Relaxed structures: CaLi4P2

In CaLi4P2, every P atom was replaced by As or Sb. Each began in the structure of CaLi4P2, and the atoms and the lattice relaxed within its symmetry.

CaLi4P2 (R-3m), relaxed in HSE06 (VASP):
{"group": "R-3m", "cell": {"a": 4.204, "c": 22.533}, "sites": [["Ca", "3a", 0, 0, 0], ["Li", "6c", 0, 0, 0.1368], ["Li", "6c", 0, 0, 0.4245], ["P", "6c", 0, 0, 0.2495]]}

CaLi4As2 (started in R-3m), relaxed in r2SCAN (VASP):
{"group": "C2/m", "cell": {"a": 7.511, "b": 4.331, "c": 8.086, "beta": 107.93}, "sites": [["As", "4i", 0.2486, 0.5, 0.2489], ["Ca", "2a", 0, 0, 0], ["Li", "4i", 0.0773, 0.5, 0.729], ["Li", "4i", 0.1363, 0, 0.41]]}

CaLi4As2 (R-3m), relaxed in HSE06 (VASP):
{"group": "R-3m", "cell": {"a": 4.329, "c": 23.067}, "sites": [["As", "6c", 0, 0, 0.2502], ["Ca", "3a", 0, 0, 0], ["Li", "6c", 0, 0, 0.1367], ["Li", "6c", 0, 0, 0.424]]}

CaLi4Sb2 (R-3m), relaxed in PBEsol (Quantum ESPRESSO):
{"group": "R-3m", "cell": {"a": 4.629, "c": 23.964}, "sites": [["Ca", "3a", 0, 0, 0], ["Li", "6c", 0, 0, 0.1356], ["Li", "6c", 0, 0, 0.4223], ["Sb", "6c", 0, 0, 0.2528]]}

CaLi4As2 (C2/m), held on the lattice of CaLi4P2, relaxed in PBEsol (Quantum ESPRESSO):
{"group": "C2/m", "cell": {"a": 7.259, "b": 4.191, "c": 7.816, "beta": 108.04}, "sites": [["As", "4i", 0.2491, 0.5, 0.2472], ["Ca", "2a", 0, 0, 0], ["Li", "4i", 0.0738, 0.5, 0.7214], ["Li", "4i", 0.1366, 0, 0.4098]]}

CaLi4As2 (C2/m), held on the lattice of CaLi4P2, relaxed in r2SCAN (VASP):
{"group": "C2/m", "cell": {"a": 7.294, "b": 4.211, "c": 7.906, "beta": 108.01}, "sites": [["As", "4i", 0.2499, 0, 0.7493], ["Ca", "2a", 0, 0, 0], ["Li", "4i", 0.0736, 0.5, 0.7199], ["Li", "4i", 0.1371, 0, 0.4103]]}

CaLi4As2 (started in C2/m), held on the lattice of CaLi4P2, relaxed in HSE06 (VASP):
{"group": "R-3m", "cell": {"a": 4.204, "c": 22.534}, "sites": [["As", "6c", 0, 0, 0.2499], ["Ca", "3a", 0, 0, 0], ["Li", "6c", 0, 0, 0.1365], ["Li", "6c", 0, 0, 0.4263]]}
